Relaxed structures: ScCu4ZnAl2

One point defect at a time was put into ScCu4ZnAl2: Cu-on-Sc antisite; Cu vacancy. The perfect cell has 32 atoms. Its lattice was held, and the atoms relaxed.

ScCu4ZnAl2 (P4/mmm), relaxed in r2SCAN:
{"group": "P4/mmm", "cell": {"a": 4.205, "c": 6.248}, "sites": [["Al", "1b", 0, 0, 0.5], ["Al", "1c", 0.5, 0.5, 0], ["Cu", "4i", 0, 0.5, 0.2686], ["Sc", "1a", 0, 0, 0], ["Zn", "1d", 0.5, 0.5, 0.5]]}

ScCu4ZnAl2 (P4/mmm), relaxed in PBEsol:
{"group": "P4/mmm", "cell": {"a": 4.187, "c": 6.229}, "sites": [["Al", "1b", 0, 0, 0.5], ["Al", "1c", 0.5, 0.5, 0], ["Cu", "4i", 0, 0.5, 0.2678], ["Sc", "1a", 0, 0, 0], ["Zn", "1d", 0.5, 0.5, 0.5]]}

A neutral Cu-on-Sc antisite in ScCu4ZnAl2 (P4/mmm), 32-atom cell, relaxed in r2SCAN:
{"group": "I4/mmm", "cell": {"a": 8.411, "c": 12.496}, "sites": [["Al", "4d", 0, 0.5, 0.25], ["Al", "4e", 0, 0, 0.253], ["Al", "8h", 0.246, 0.246, 0], ["Cu", "2a", 0, 0, 0], ["Cu", "16n", 0, 0.2403, 0.1295], ["Cu", "16n", 0, 0.2521, 0.3669], ["Sc", "2b", 0, 0, 0.5], ["Sc", "4c", 0, 0.5, 0], ["Zn", "8f", 0.25, 0.25, 0.25]]}

A neutral Cu-on-Sc antisite in ScCu4ZnAl2 (P4/mmm), 32-atom cell, relaxed in PBEsol:
{"group": "I4/mmm", "cell": {"a": 8.373, "c": 12.459}, "sites": [["Al", "4d", 0, 0.5, 0.25], ["Al", "4e", 0, 0, 0.2535], ["Al", "8h", 0.2462, 0.2462, 0], ["Cu", "2a", 0, 0, 0], ["Cu", "16n", 0, 0.2401, 0.1293], ["Cu", "16n", 0, 0.2523, 0.3674], ["Sc", "2b", 0, 0, 0.5], ["Sc", "4c", 0, 0.5, 0], ["Zn", "8f", 0.25, 0.25, 0.25]]}

A neutral Cu vacancy in ScCu4ZnAl2 (P4/mmm), 32-atom cell, relaxed in r2SCAN:
{"group": "Imm2", "cell": {"a": 8.411, "b": 8.411, "c": 12.496}, "sites": [["Al", "4c", 0.2476, 0, 0.4989], ["Al", "4c", 0.249, 0.5, 0.5031], ["Al", "4d", 0, 0.2528, 0.7524], ["Al", "4d", 0, 0.2553, 0.2445], ["Cu", "2a", 0, 0, 0.1222], ["Cu", "2a", 0, 0, 0.6154], ["Cu", "2a", 0, 0, 0.8908], ["Cu", "2b", 0, 0.5, 0.1177], ["Cu", "2b", 0, 0.5, 0.3866], ["Cu", "2b", 0, 0.5, 0.6163], ["Cu", "2b", 0, 0.5, 0.887], ["Cu", "8e", 0.23, 0.2496, 0.6132], ["Cu", "8e", 0.2385, 0.2468, 0.8857], ["Sc", "4c", 0.2394, 0, 0.2557], ["Sc", "4c", 0.2484, 0, 0.7505], ["Zn", "4d", 0, 0.2265, 0.4763], ["Zn", "4d", 0, 0.2492, 0.0106]]}

A neutral Cu vacancy in ScCu4ZnAl2 (P4/mmm), 32-atom cell, relaxed in PBEsol:
{"group": "Imm2", "cell": {"a": 8.373, "b": 8.373, "c": 12.459}, "sites": [["Al", "4c", 0.2469, 0.5, 0.4985], ["Al", "4c", 0.2489, 0, 0.5031], ["Al", "4d", 0, 0.2451, 0.2452], ["Al", "4d", 0, 0.247, 0.7521], ["Cu", "2a", 0, 0, 0.1178], ["Cu", "2a", 0, 0, 0.3865], ["Cu", "2a", 0, 0, 0.6167], ["Cu", "2a", 0, 0, 0.8866], ["Cu", "2b", 0, 0.5, 0.1221], ["Cu", "2b", 0, 0.5, 0.6165], ["Cu", "2b", 0, 0.5, 0.8901], ["Cu", "8e", 0.2303, 0.2504, 0.6136], ["Cu", "8e", 0.2382, 0.2535, 0.8852], ["Sc", "4c", 0.239, 0.5, 0.2558], ["Sc", "4c", 0.2489, 0.5, 0.7504], ["Zn", "4d", 0, 0.2507, 0.0104], ["Zn", "4d", 0, 0.2739, 0.4766]]}
